Relaxed structures: Hf2Ta5MoC6

One point defect at a time was put into Hf2Ta5MoC6: Hf vacancy (site 1 of 2); Mo-on-Hf antisite (site 2 of 2); Ta vacancy (site 4 of 5). The perfect cell has 28 atoms. Its lattice was held, and the atoms relaxed.

Hf2Ta5MoC6 (P1), relaxed in r2SCAN:
28
Lattice="-0.6381 -3.1522 5.3754 0.6381 -3.1522 -5.3754 10.4 1.5761 -0.2963" pbc="T T T"
C 0.697 -3.152 -5.189
Ta 9.554 -1.576 -3.857
Hf 4.243 -3.153 -3.63
C 8.094 -3.152 -3.142
C 0.384 -4.728 -2.506
C 0.384 -1.576 -2.506
Ta 6.688 -1.576 -2.425
C 5.314 -3.152 -1.672
Hf 1.568 -3.152 -1.442
Ta 9.252 -3.152 -1.191
Ta 9.252 0.001 -1.191
Mo 4.064 -4.728 -0.886
Mo 4.064 -1.576 -0.886
C 7.785 -4.728 -0.461
C 7.785 -1.576 -0.461
C 0.059 -3.152 0.186
Ta 6.369 -3.153 0.256
Ta 6.369 -0.001 0.256
C 5.039 -4.729 1.026
C 5.039 -1.577 1.026
Ta 1.05 -4.728 1.238
Ta 1.05 -1.576 1.238
Ta 8.916 -1.576 1.518
Hf 3.605 -3.153 1.745
C 7.456 -3.152 2.234
Ta 6.05 -1.576 2.95
C 4.676 -3.152 3.703
Hf 0.93 -3.152 3.933

Hf2Ta5MoC6 (P1), relaxed in PBEsol:
28
Lattice="-0.6323 -3.1354 5.3473 0.6323 -3.1354 -5.3473 10.3353 1.5677 -0.2911" pbc="T T T"
C 0.687 -3.135 -5.166
Ta 9.495 -1.567 -3.835
Hf 4.214 -3.136 -3.61
C 8.048 -3.135 -3.119
C 0.377 -4.703 -2.494
C 0.377 -1.567 -2.494
Ta 6.643 -1.568 -2.406
C 5.268 -3.136 -1.657
Hf 1.557 -3.135 -1.44
Ta 9.193 -3.135 -1.18
Ta 9.193 0.001 -1.18
Mo 4.049 -4.703 -0.878
Mo 4.049 -1.568 -0.878
C 7.744 -4.703 -0.455
C 7.744 -1.568 -0.455
C 0.055 -3.135 0.181
Ta 6.335 -3.136 0.264
Ta 6.335 0 0.264
C 4.998 -4.703 1.02
C 4.998 -1.568 1.02
Ta 1.051 -4.703 1.223
Ta 1.051 -1.568 1.223
Ta 8.863 -1.567 1.513
Hf 3.582 -3.136 1.737
C 7.415 -3.135 2.228
Ta 6.011 -1.568 2.941
C 4.636 -3.136 3.69
Hf 0.925 -3.135 3.907

A neutral Hf vacancy (site 1 of 2) in Hf2Ta5MoC6 (P1), 28-atom cell, relaxed in r2SCAN:
27
Lattice="-0.6381 -3.1522 5.3754 0.6381 -3.1522 -5.3754 10.4 1.5761 -0.2963" pbc="T T T"
C 0.729 -3.149 -5.23
Ta 9.546 -1.588 -3.861
C 8.079 -3.153 -3.136
C 0.388 -4.729 -2.525
C 0.376 -1.576 -2.526
Ta 6.623 -1.592 -2.428
C 5.274 -3.152 -1.621
Hf 1.601 -3.147 -1.454
Ta 9.278 -3.148 -1.208
Ta 9.206 -0.009 -1.211
Mo 4.127 -4.677 -0.822
Mo 4.125 -1.625 -0.821
C 7.79 -4.736 -0.459
C 7.783 -1.568 -0.463
C 0.08 -3.158 0.184
Ta 6.547 -3.153 0.301
Ta 6.289 0 0.286
C 5.007 -4.707 1.022
C 5.009 -1.596 1.024
Ta 1.037 -4.729 1.209
Ta 1.037 -1.568 1.202
Ta 8.901 -1.563 1.507
Hf 3.616 -3.15 1.741
C 7.452 -3.154 2.248
Ta 5.992 -1.561 2.949
C 4.631 -3.151 3.72
Hf 0.975 -3.157 3.866

A neutral Hf vacancy (site 1 of 2) in Hf2Ta5MoC6 (P1), 28-atom cell, relaxed in PBEsol:
27
Lattice="-0.6323 -3.1354 5.3473 0.6323 -3.1354 -5.3473 10.3353 1.5677 -0.2911" pbc="T T T"
C 0.716 -3.134 -5.204
Ta 9.489 -1.576 -3.844
C 8.035 -3.135 -3.113
C 0.383 -4.704 -2.518
C 0.373 -1.568 -2.518
Ta 6.584 -1.583 -2.406
C 5.219 -3.136 -1.619
Hf 1.583 -3.131 -1.459
Ta 9.214 -3.133 -1.194
Ta 9.153 -0.007 -1.199
Mo 4.102 -4.66 -0.812
Mo 4.101 -1.607 -0.809
C 7.747 -4.71 -0.453
C 7.742 -1.561 -0.456
C 0.075 -3.139 0.176
Ta 6.482 -3.136 0.303
Ta 6.279 0.001 0.292
C 4.964 -4.69 1.022
C 4.966 -1.579 1.024
Ta 1.048 -4.703 1.191
Ta 1.05 -1.562 1.187
Ta 8.851 -1.559 1.5
Hf 3.592 -3.134 1.743
C 7.412 -3.138 2.239
Ta 5.96 -1.553 2.943
C 4.598 -3.134 3.715
Hf 0.962 -3.14 3.845

A neutral Mo-on-Hf antisite (site 2 of 2) in Hf2Ta5MoC6 (P1), 28-atom cell, relaxed in r2SCAN:
28
Lattice="-0.6381 -3.1522 5.3754 0.6381 -3.1522 -5.3754 10.4 1.5761 -0.2963" pbc="T T T"
C 0.708 -3.152 -5.18
Ta 9.567 -1.577 -3.854
Hf 4.237 -3.152 -3.621
C 8.096 -3.156 -3.144
C 0.415 -4.693 -2.494
C 0.414 -1.611 -2.494
Ta 6.687 -1.574 -2.426
C 5.298 -3.152 -1.673
Mo 1.502 -3.152 -1.391
Ta 9.257 -3.161 -1.2
Ta 9.258 0.009 -1.2
Mo 4.026 -4.708 -0.895
Mo 4.028 -1.597 -0.894
C 7.784 -4.728 -0.468
C 7.788 -1.576 -0.468
C 0.078 -3.152 0.168
Ta 6.371 -3.155 0.253
Ta 6.375 0.002 0.254
C 5.03 -4.73 1.017
C 5.027 -1.574 1.014
Ta 1.078 -4.732 1.241
Ta 1.079 -1.571 1.242
Ta 8.919 -1.575 1.508
Hf 3.609 -3.153 1.743
C 7.458 -3.148 2.229
Ta 6.048 -1.58 2.95
C 4.658 -3.152 3.712
Hf 0.942 -3.152 3.936

A neutral Mo-on-Hf antisite (site 2 of 2) in Hf2Ta5MoC6 (P1), 28-atom cell, relaxed in PBEsol:
28
Lattice="-0.6323 -3.1354 5.3473 0.6323 -3.1354 -5.3473 10.3353 1.5677 -0.2911" pbc="T T T"
C 0.698 -3.136 -5.161
Ta 9.508 -1.568 -3.832
Hf 4.206 -3.135 -3.597
C 8.049 -3.14 -3.12
C 0.411 -4.671 -2.485
C 0.409 -1.599 -2.485
Ta 6.641 -1.566 -2.405
C 5.255 -3.135 -1.654
Mo 1.472 -3.136 -1.404
Ta 9.198 -3.142 -1.188
Ta 9.197 0.007 -1.187
Mo 4.012 -4.683 -0.883
Mo 4.014 -1.587 -0.882
C 7.743 -4.703 -0.46
C 7.746 -1.567 -0.459
C 0.075 -3.135 0.162
Ta 6.34 -3.138 0.263
Ta 6.34 0.002 0.263
C 4.989 -4.705 1.012
C 4.986 -1.566 1.01
Ta 1.082 -4.707 1.22
Ta 1.083 -1.563 1.22
Ta 8.871 -1.566 1.506
Hf 3.587 -3.136 1.737
C 7.417 -3.131 2.225
Ta 6.006 -1.571 2.943
C 4.616 -3.135 3.701
Hf 0.94 -3.136 3.907

A neutral Ta vacancy (site 4 of 5) in Hf2Ta5MoC6 (P1), 28-atom cell, relaxed in r2SCAN:
27
Lattice="-0.6381 -3.1522 5.3754 0.6381 -3.1522 -5.3754 10.4 1.5761 -0.2963" pbc="T T T"
C 0.736 -3.198 -5.198
Ta 9.484 -1.653 -3.921
Hf 4.255 -3.144 -3.581
C 8.106 -3.153 -3.156
C 0.476 -4.728 -2.609
C 0.306 -1.575 -2.567
Ta 6.76 -1.59 -2.374
C 5.299 -3.153 -1.627
Hf 1.505 -3.166 -1.498
Ta 9.2 0.001 -1.138
Mo 4.074 -4.726 -0.851
Mo 4.083 -1.583 -0.842
C 7.77 -4.764 -0.426
C 7.772 -1.541 -0.428
C 0.1 -3.107 0.177
Ta 6.473 -3.152 0.281
Ta 6.309 -0.002 0.268
C 5.032 -4.721 1.056
C 5.03 -1.583 1.058
Ta 0.985 -4.729 1.161
Ta 1.115 -1.575 1.182
Ta 8.847 -1.5 1.453
Hf 3.631 -3.157 1.78
C 7.483 -3.153 2.249
Ta 6.12 -1.562 2.999
C 4.666 -3.152 3.726
Hf 0.869 -3.135 3.877

A neutral Ta vacancy (site 4 of 5) in Hf2Ta5MoC6 (P1), 28-atom cell, relaxed in PBEsol:
27
Lattice="-0.6323 -3.1354 5.3473 0.6323 -3.1354 -5.3473 10.3353 1.5677 -0.2911" pbc="T T T"
C 0.713 -3.173 -5.181
Ta 9.429 -1.632 -3.888
Hf 4.223 -3.128 -3.564
C 8.061 -3.136 -3.125
C 0.454 -4.703 -2.589
C 0.305 -1.567 -2.552
Ta 6.713 -1.58 -2.358
C 5.258 -3.135 -1.614
Hf 1.496 -3.148 -1.492
Ta 9.145 0.001 -1.142
Mo 4.061 -4.7 -0.842
Mo 4.067 -1.574 -0.834
C 7.737 -4.73 -0.425
C 7.739 -1.542 -0.427
C 0.081 -3.098 0.168
Ta 6.431 -3.135 0.287
Ta 6.293 -0.002 0.278
C 4.995 -4.697 1.048
Ta 0.985 -4.704 1.148
C 4.993 -1.573 1.052
Ta 1.105 -1.567 1.168
Ta 8.797 -1.504 1.458
Hf 3.603 -3.14 1.771
C 7.441 -3.135 2.241
Ta 6.079 -1.555 2.987
C 4.628 -3.136 3.716
Hf 0.866 -3.121 3.854
